Relaxed structures: Mo6PtAl

In Mo6PtAl, one Pt atom in 4 was replaced by Cu or Au. All runs used one cell of 32 atoms, in which the atoms and the lattice relaxed.

Mo6PtAl (Pm-3), relaxed in r2SCAN (VASP):
{"group": "Pm-3", "cell": {"a": 4.972}, "sites": [["Al", "1a", 0, 0, 0], ["Mo", "6f", 0, 0.5, 0.2451], ["Pt", "1b", 0.5, 0.5, 0.5]]}

Cu substituting for Pt in Mo6PtAl (Pm-3), 1 in 4, relaxed in r2SCAN (VASP):
{"group": "Im-3", "cell": {"a": 9.922}, "sites": [["Al", "8c", 0.25, 0.25, 0.25], ["Cu", "2a", 0, 0, 0], ["Mo", "24g", 0, 0.1263, 0.2472], ["Mo", "24g", 0, 0.3726, 0.2504], ["Pt", "6b", 0, 0, 0.5]]}

Cu substituting for Pt in Mo6PtAl (Pm-3), 1 in 4, relaxed in PBEsol (VASP):
{"group": "Im-3", "cell": {"a": 9.863}, "sites": [["Al", "8c", 0.25, 0.25, 0.25], ["Cu", "2a", 0, 0, 0], ["Mo", "24g", 0, 0.1261, 0.2474], ["Mo", "24g", 0, 0.3727, 0.2503], ["Pt", "6b", 0, 0, 0.5]]}

Au substituting for Pt in Mo6PtAl (Pm-3), 1 in 4, relaxed in r2SCAN (VASP):
{"group": "Im-3", "cell": {"a": 9.956}, "sites": [["Al", "8c", 0.25, 0.25, 0.25], ["Au", "2a", 0, 0, 0], ["Mo", "24g", 0, 0.1278, 0.2515], ["Mo", "24g", 0, 0.3728, 0.2503], ["Pt", "6b", 0, 0, 0.5]]}

Au substituting for Pt in Mo6PtAl (Pm-3), 1 in 4, relaxed in PBEsol (VASP):
{"group": "Im-3", "cell": {"a": 9.895}, "sites": [["Al", "8c", 0.25, 0.25, 0.25], ["Au", "2a", 0, 0, 0], ["Mo", "24g", 0, 0.1275, 0.2516], ["Mo", "24g", 0, 0.373, 0.2503], ["Pt", "6b", 0, 0, 0.5]]}
